Relaxed structures: InAl5As6

The amount of Pb in InAl5As6 was varied, by putting it in place of one Al atom (site 2 of 3) in cells of 48 and 12 atoms. In each cell the atoms and the lattice relaxed.

InAl5As6 (P-3m1), relaxed in LDA (GPAW):
{"group": "P-3m1", "cell": {"a": 3.741, "c": 18.269}, "sites": [["Al", "1b", 0, 0, 0.5], ["Al", "2c", 0, 0, 0.1761], ["Al", "2c", 0, 0, 0.3388], ["As", "2d", "1/3", "2/3", 0.0982], ["As", "2d", "1/3", "2/3", 0.4193], ["As", "2d", "1/3", "2/3", 0.7417], ["In", "1a", 0, 0, 0]]}

Pb substituting for Al (site 2 of 3) in InAl5As6 (P-3m1), 5% Pb, relaxed in r2SCAN (VASP):
{"group": "P3m1", "cell": {"a": 7.623, "c": 18.475}, "sites": [["Al", "1a", 0, 0, 0.1763], ["Al", "1a", 0, 0, 0.3356], ["Al", "1a", 0, 0, 0.495], ["Al", "1a", 0, 0, 0.8306], ["Al", "3d", 0.0045, 0.5022, 0.495], ["Al", "3d", 0.5, 0.0001, 0.3356], ["Al", "3d", 0.5001, 0.0001, 0.6607], ["Al", "3d", 0.5001, 0.0002, 0.1757], ["Al", "3d", 0.5021, 0.0041, 0.8288], ["As", "1b", "1/3", "2/3", 0.2577], ["As", "1b", "1/3", "2/3", 0.5785], ["As", "1b", "1/3", "2/3", 0.9094], ["As", "1c", "2/3", "1/3", 0.1002], ["As", "1c", "2/3", "1/3", 0.4124], ["As", "1c", "2/3", "1/3", 0.741], ["As", "3d", 0.1656, 0.3313, 0.1016], ["As", "3d", 0.1669, 0.3338, 0.4162], ["As", "3d", 0.1771, 0.3542, 0.7488], ["As", "3d", 0.3329, 0.1664, 0.2583], ["As", "3d", 0.3346, 0.1673, 0.9033], ["As", "3d", 0.3495, 0.1747, 0.5715], ["In", "1a", 0, 0, 0.0035], ["In", "3d", 0.0014, 0.5007, 0.0035], ["Pb", "1a", 0, 0, 0.6624]]}

Pb substituting for Al (site 2 of 3) in InAl5As6 (P-3m1), 5% Pb, relaxed in PBE (VASP):
{"group": "P3m1", "cell": {"a": 7.675, "c": 18.797}, "sites": [["Al", "1a", 0, 0, 0.1767], ["Al", "1a", 0, 0, 0.3361], ["Al", "1a", 0, 0, 0.4958], ["Al", "1a", 0, 0, 0.8293], ["Al", "3d", 0, 0.5, 0.1765], ["Al", "3d", 0.0062, 0.5031, 0.4947], ["Al", "3d", 0.5002, 0.0004, 0.6603], ["Al", "3d", 0.5003, 0.0006, 0.336], ["Al", "3d", 0.5027, 0.0054, 0.8287], ["As", "1b", "1/3", "2/3", 0.2587], ["As", "1b", "1/3", "2/3", 0.5784], ["As", "1b", "1/3", "2/3", 0.9071], ["As", "1c", "2/3", "1/3", 0.1017], ["As", "1c", "2/3", "1/3", 0.4124], ["As", "1c", "2/3", "1/3", 0.7404], ["As", "3d", 0.1659, 0.3318, 0.1031], ["As", "3d", 0.1664, 0.3328, 0.4163], ["As", "3d", 0.178, 0.356, 0.7484], ["As", "3d", 0.3324, 0.1662, 0.2588], ["As", "3d", 0.3335, 0.1667, 0.902], ["As", "3d", 0.3517, 0.1759, 0.5711], ["In", "1a", 0, 0, 0.0036], ["In", "3d", 0.0019, 0.5009, 0.0033], ["Pb", "1a", 0, 0, 0.6619]]}

Pb substituting for Al (site 2 of 3) in InAl5As6 (P-3m1), 20% Pb, relaxed in r2SCAN (VASP):
12
Lattice="3.8624 0 0 -1.9312 3.3449 0 0 0 19.072" pbc="T T T"
In 0 0 0.173
As 0 2.23 2.018
Al 0 0 3.354
As 1.931 1.115 4.862
Al 0 0 6.296
As 0 2.23 7.673
Al 0 0 9.236
As 1.931 1.115 10.479
Pb 0 0 12.604
As 0 2.23 14.694
Al 0 0 16.01
As 1.931 1.115 17.497

Pb substituting for Al (site 2 of 3) in InAl5As6 (P-3m1), 20% Pb, relaxed in PBE (VASP):
12
Lattice="3.8994 0 0 -1.9497 3.377 0 0 0 19.2794" pbc="T T T"
In 0 0 0.173
As 0 2.251 2.07
Al 0 0 3.396
As 1.95 1.126 4.928
Al 0 0 6.37
As 0 2.251 7.762
Al 0 0 9.341
As 1.95 1.126 10.583
Pb 0 0 12.74
As 0 2.251 14.847
Al 0 0 16.177
As 1.95 1.126 17.65

Pb substituting for Al (site 2 of 3) in InAl5As6 (P-3m1), 20% Pb, relaxed in LDA (GPAW):
12
Lattice="3.8038 0 0 -1.9019 3.2942 0 0 0 18.9596" pbc="T T T"
In 0 0 0.162
As 0 2.196 1.963
Al 0 0 3.323
As 1.902 1.098 4.82
Al 0 0 6.261
As 0 2.196 7.669
Al 0 0 9.198
As 1.902 1.098 10.486
Pb 0 0 12.538
As 0 2.196 14.573
Al 0 0 15.912
As 1.902 1.098 17.373
